Relaxed structures: TiNbVN3

In TiNbVN3, a fraction x of the Nb atoms was replaced by Ta. Every composition used one cell of 12 atoms with 2 of these sites, and the atoms and the lattice relaxed.

TiNbVN3 (C2), relaxed in r2SCAN (VASP):
{"group": "C2", "cell": {"a": 5.208, "b": 9.104, "c": 2.998, "beta": 125.12}, "sites": [["N", "2a", 0, 0.0026, 0], ["N", "2a", 0, 0.3215, 0], ["N", "2a", 0, 0.6724, 0], ["Nb", "2b", 0, 0.4923, 0.5], ["Ti", "2b", 0, 0.1686, 0.5], ["V", "2b", 0, 0.8426, 0.5]]}

TiNbVN3 (C2), relaxed in PBEsol (VASP):
{"group": "C2", "cell": {"a": 5.176, "b": 9.01, "c": 2.976, "beta": 125.09}, "sites": [["N", "2a", 0, 0.0007, 0], ["N", "2a", 0, 0.323, 0], ["N", "2a", 0, 0.674, 0], ["Nb", "2b", 0, 0.4947, 0.5], ["Ti", "2b", 0, 0.1675, 0.5], ["V", "2b", 0, 0.8402, 0.5]]}

Ti2TaNbV2N6 (C2), relaxed in PBEsol (VASP):
{"group": "C2", "cell": {"a": 5.195, "b": 8.975, "c": 5.179, "beta": 109.54}, "sites": [["N", "4c", 0.2413, 0.7499, 0.7432], ["N", "4c", 0.2444, 0.9226, 0.2433], ["N", "4c", 0.2474, 0.5759, 0.2454], ["Nb", "2b", 0, 0.2465, 0.5], ["Ta", "2a", 0, 0.7464, 0], ["Ti", "2a", 0, 0.4151, 0], ["Ti", "2b", 0, 0.9224, 0.5], ["V", "2a", 0, 0.0969, 0], ["V", "2b", 0, 0.5758, 0.5]]}

TiTaVN3 (C2), relaxed in r2SCAN (VASP):
{"group": "C2", "cell": {"a": 5.213, "b": 9.095, "c": 3.011, "beta": 125.28}, "sites": [["N", "2a", 0, 0.0024, 0], ["N", "2a", 0, 0.3283, 0], ["N", "2a", 0, 0.6667, 0], ["Ta", "2b", 0, 0.4936, 0.5], ["Ti", "2b", 0, 0.1752, 0.5], ["V", "2b", 0, 0.8338, 0.5]]}

TiTaVN3 (C2), relaxed in PBEsol (VASP):
{"group": "C2", "cell": {"a": 5.184, "b": 9.001, "c": 2.99, "beta": 125.21}, "sites": [["N", "2a", 0, 0.33, 0], ["N", "2a", 0, 0.6715, 0], ["N", "2a", 0, 0.9996, 0], ["Ta", "2b", 0, 0.5038, 0.5], ["Ti", "2b", 0, 0.8276, 0.5], ["V", "2b", 0, 0.1677, 0.5]]}
